Computed properties of Cd3HgSeTe3 (Cm)

Cd3HgSeTe3 was built from Cd4SeTe3 (Cm; itself made from CdTe by substitution) by replacing 25% of the Cd by Hg in an ordered pattern.

VASP relaxed the cell in r2SCAN, with PBE PAW potentials (Se, Cd, Te, Hg), a 450 eV cutoff, Gaussian smearing of 0.02 eV. A copy was also relaxed with PBE (VASP) and the machine-learned potential PET-OMat-S+D3(BJ).

Computing times, on virtual CPUs of a shared server
Method | k-points | One run
r2SCAN (VASP) | 6×6×6 | not given
r2SCAN (GPAW) | 6×6×6 | 7.2 min on 8 CPUs
PBE (VASP) | 6×6×6 | not given
SCAN (VASP) | 6×6×6 | not given
PET-OMat-S+D3(BJ) | n/a | under 1 s on 1 CPU
One run is the wall time to compute the 8-atom cell from scratch, at fixed geometry with those k-points, plus any analysis of its bands, orbitals and charges, which differs between methods.

Spin-orbit coupling is left out of the properties listed below, though the crystal holds Hg and Te.

The crystal is monoclinic (Cm). Its primitive cell in fractional coordinates:
a, b, c = 4.569, 7.897, 8.757 Å; α, β, γ = 63.28°, 105.12°, 90°
Se 0.0615 0.6033 0.123
Hg 0.9974 0.341 0.9947
Cd 0.2407 0.4236 0.4814
Cd 0.5088 0.8117 0.0176
Cd 0.7519 0.9215 0.5039
Te 0.8078 0.5258 0.6157
Te 0.3184 0.0189 0.6367
Te 0.5635 0.1042 0.127

Hg has 1 Se at 2.75 and 3 Te at 2.83 to 2.84 Å.

Property | Method and value
Band gap (eV) | r2SCAN gives 0.44, PBE gives 0.00
Formation energy (eV/atom) | r2SCAN gives −0.493, PBE gives −0.402, PET-OMat-S+D3(BJ) gives −0.315
Volume per atom (Å³) | r2SCAN gives 33.74, PBE gives 34.80, PET-OMat-S+D3(BJ) gives 33.27
Bulk modulus (GPa) | PET-OMat-S+D3(BJ) gives 41
Harmonic-mean electron mass (m_e) | r2SCAN gives 0.052
Harmonic-mean hole mass (m_e) | r2SCAN gives 0.17

In r2SCAN the gap is direct; the valence edge is mainly Te p; the conduction edge is mainly Cd s, Hg s and Te s.

At 0 K, PET-OMat-S+D3(BJ) finds no imaginary vibration in a supercell of 64 atoms.